Relaxed structures: HfVPtTe6

Biaxial strain was applied to HfVPtTe6 in the (0001) plane. Positive strain is tensile. The atoms and the rest of the lattice relaxed, so that the only stress is the imposed one.

HfVPtTe6 (P3m1), spin-polarized, unstable to distortion according to a learned potential, relaxed in PBE+D3(BJ) (VASP):
{"group": "P3m1", "cell": {"a": 3.902, "c": 17.755}, "sites": [["Hf", "1a", 0, 0, 0.6625], ["Pt", "1a", 0, 0, 0.3256], ["Te", "1b", "1/3", "2/3", 0.0996], ["Te", "1b", "1/3", "2/3", 0.4059], ["Te", "1b", "1/3", "2/3", 0.7626], ["Te", "1c", "2/3", "1/3", 0.245], ["Te", "1c", "2/3", "1/3", 0.5618], ["Te", "1c", "2/3", "1/3", 0.9255], ["V", "1a", 0, 0, 0.0115]]}

HfVPtTe6 (P3m1), -0.75% biaxial strain in the (0001) plane, spin-polarized, relaxed in PBE+D3(BJ) (VASP):
{"group": "P3m1", "cell": {"a": 3.873, "c": 17.865}, "sites": [["Hf", "1a", 0, 0, 0.6628], ["Pt", "1a", 0, 0, 0.3256], ["Te", "1b", "1/3", "2/3", 0.0994], ["Te", "1b", "1/3", "2/3", 0.4065], ["Te", "1b", "1/3", "2/3", 0.7631], ["Te", "1c", "2/3", "1/3", 0.2446], ["Te", "1c", "2/3", "1/3", 0.562], ["Te", "1c", "2/3", "1/3", 0.9249], ["V", "1a", 0, 0, 0.0112]]}

HfVPtTe6 (P3m1), +0.75% biaxial strain in the (0001) plane, spin-polarized, relaxed in PBE+D3(BJ) (VASP):
{"group": "P3m1", "cell": {"a": 3.932, "c": 17.651}, "sites": [["Hf", "1a", 0, 0, 0.6622], ["Pt", "1a", 0, 0, 0.3256], ["Te", "1b", "1/3", "2/3", 0.0998], ["Te", "1b", "1/3", "2/3", 0.4053], ["Te", "1b", "1/3", "2/3", 0.7622], ["Te", "1c", "2/3", "1/3", 0.2453], ["Te", "1c", "2/3", "1/3", 0.5616], ["Te", "1c", "2/3", "1/3", 0.9263], ["V", "1a", 0, 0, 0.0118]]}

HfVPtTe6 (P3m1), +1.5% biaxial strain in the (0001) plane, spin-polarized, relaxed in PBE+D3(BJ) (VASP):
{"group": "P3m1", "cell": {"a": 3.961, "c": 17.542}, "sites": [["Hf", "1a", 0, 0, 0.6621], ["Pt", "1a", 0, 0, 0.3257], ["Te", "1b", "1/3", "2/3", 0.0998], ["Te", "1b", "1/3", "2/3", 0.4049], ["Te", "1b", "1/3", "2/3", 0.7618], ["Te", "1c", "2/3", "1/3", 0.2457], ["Te", "1c", "2/3", "1/3", 0.5614], ["Te", "1c", "2/3", "1/3", 0.9269], ["V", "1a", 0, 0, 0.0119]]}

HfVPtTe6 (P3m1), +1.5% biaxial strain in the (0001) plane, other dimensions held, spin-polarized, relaxed in PBE+D3(BJ) (VASP):
{"group": "P3m1", "cell": {"a": 3.961, "c": 17.755}, "sites": [["Hf", "1a", 0, 0, 0.6621], ["Pt", "1a", 0, 0, 0.3251], ["Te", "1b", "1/3", "2/3", 0.0996], ["Te", "1b", "1/3", "2/3", 0.4037], ["Te", "1b", "1/3", "2/3", 0.761], ["Te", "1c", "2/3", "1/3", 0.2458], ["Te", "1c", "2/3", "1/3", 0.5624], ["Te", "1c", "2/3", "1/3", 0.9279], ["V", "1a", 0, 0, 0.0124]]}
